Relaxed structures: NaI

The amount of Te in NaI was varied, by putting it in place of one I atom in cells of 32, 16 and 8 atoms. In each cell the atoms and the lattice relaxed.

NaI (Fm-3m), relaxed in WC (SIESTA):
{"group": "Fm-3m", "cell": {"a": 6.419}, "sites": [["I", "4b", 0, 0, 0.5], ["Na", "4a", 0, 0, 0]]}

Te substituting for I in NaI (Fm-3m), 6.25% Te, spin-polarized, relaxed in PBEsol (VASP):
{"group": "Im-3m", "cell": {"a": 12.787}, "sites": [["I", "6b", 0, 0, 0.5], ["I", "24h", 0, 0.2501, 0.2501], ["Na", "8c", 0.25, 0.25, 0.25], ["Na", "12d", 0, 0.25, 0.5], ["Na", "12e", 0, 0, 0.25], ["Te", "2a", 0, 0, 0]]}

Te substituting for I in NaI (Fm-3m), 6.25% Te, spin-polarized, relaxed in WC (SIESTA):
{"group": "Im-3m", "cell": {"a": 12.838}, "sites": [["I", "6b", 0, 0, 0.5], ["I", "24h", 0, 0.2501, 0.2501], ["Na", "8c", 0.25, 0.25, 0.25], ["Na", "12d", 0, 0.25, 0.5], ["Na", "12e", 0, 0, 0.2496], ["Te", "2a", 0, 0, 0]]}

Te substituting for I in NaI (Fm-3m), 12.5% Te, spin-polarized, relaxed in PBEsol (VASP):
{"group": "Fm-3m", "cell": {"a": 12.771}, "sites": [["I", "4a", 0, 0, 0], ["I", "24d", 0, 0.25, 0.25], ["Na", "8c", 0.25, 0.25, 0.25], ["Na", "24e", 0, 0, 0.2497], ["Te", "4b", 0, 0, 0.5]]}

Te substituting for I in NaI (Fm-3m), 12.5% Te, spin-polarized, relaxed in WC (SIESTA):
{"group": "Fm-3m", "cell": {"a": 12.822}, "sites": [["I", "4a", 0, 0, 0], ["I", "24d", 0, 0.25, 0.25], ["Na", "8c", 0.25, 0.25, 0.25], ["Na", "24e", 0, 0, 0.2498], ["Te", "4b", 0, 0, 0.5]]}

Te substituting for I in NaI (Fm-3m), 25% Te, spin-polarized, relaxed in PBEsol (VASP):
{"group": "Pm-3m", "cell": {"a": 6.377}, "sites": [["I", "3d", 0, 0, 0.5], ["Na", "1a", 0, 0, 0], ["Na", "3c", 0, 0.5, 0.5], ["Te", "1b", 0.5, 0.5, 0.5]]}

Te substituting for I in NaI (Fm-3m), 25% Te, spin-polarized, relaxed in r2SCAN (GPAW):
{"group": "Pm-3m", "cell": {"a": 6.457}, "sites": [["I", "3d", 0, 0, 0.5], ["Na", "1a", 0, 0, 0], ["Na", "3c", 0, 0.5, 0.5], ["Te", "1b", 0.5, 0.5, 0.5]]}

Te substituting for I in NaI (Fm-3m), 25% Te, spin-polarized, relaxed in WC (SIESTA):
{"group": "Pm-3m", "cell": {"a": 6.402}, "sites": [["I", "3d", 0, 0, 0.5], ["Na", "1a", 0, 0, 0], ["Na", "3c", 0, 0.5, 0.5], ["Te", "1b", 0.5, 0.5, 0.5]]}
